Relaxed structures: LaYAgZn

In LaYAgZn, every Zn atom was replaced by Mg, Al or Cu. Each began in the structure of LaYAgZn, and the atoms and the lattice relaxed within its symmetry.

LaYAgMg (P4mm), relaxed in SCAN+rVV10 (VASP):
{"group": "P4mm", "cell": {"a": 3.779, "c": 7.508}, "sites": [["Ag", "1b", 0.5, 0.5, 0.7139], ["La", "1a", 0, 0, 0.979], ["Mg", "1b", 0.5, 0.5, 0.2606], ["Y", "1a", 0, 0, 0.5076]]}

LaYAgAl (P4mm), relaxed in SCAN+rVV10 (VASP):
{"group": "P4mm", "cell": {"a": 3.609, "c": 7.718}, "sites": [["Ag", "1b", 0.5, 0.5, 0.7072], ["Al", "1b", 0.5, 0.5, 0.2604], ["La", "1a", 0, 0, 0.9958], ["Y", "1a", 0, 0, 0.4978]]}

LaYAgCu (P4mm), relaxed in SCAN+rVV10 (VASP):
{"group": "P4mm", "cell": {"a": 3.578, "c": 7.333}, "sites": [["Ag", "1b", 0.5, 0.5, 0.7137], ["Cu", "1b", 0.5, 0.5, 0.2651], ["La", "1a", 0, 0, 0.0046], ["Y", "1a", 0, 0, 0.4777]]}

LaYAgAl (P4mm), held on the lattice of LaYAgZn, relaxed in r2SCAN (our DFT code):
{"group": "P4mm", "cell": {"a": 3.666, "c": 7.447}, "sites": [["Ag", "1b", 0.5, 0.5, 0.7041], ["Al", "1b", 0.5, 0.5, 0.2635], ["La", "1a", 0, 0, 0.9981], ["Y", "1a", 0, 0, 0.4955]]}

LaYAgAl (P4mm), held on the lattice of LaYAgZn, relaxed in PBEsol (our DFT code):
{"group": "P4mm", "cell": {"a": 3.619, "c": 7.323}, "sites": [["Ag", "1b", 0.5, 0.5, 0.7049], ["Al", "1b", 0.5, 0.5, 0.2627], ["La", "1a", 0, 0, 0.9983], ["Y", "1a", 0, 0, 0.4952]]}

LaYAgAl (P4mm), held on the lattice of LaYAgZn, relaxed in SCAN+rVV10 (VASP):
{"group": "P4mm", "cell": {"a": 3.641, "c": 7.383}, "sites": [["Ag", "1b", 0.5, 0.5, 0.7032], ["Al", "1b", 0.5, 0.5, 0.2632], ["La", "1a", 0, 0, 0.9967], ["Y", "1a", 0, 0, 0.498]]}
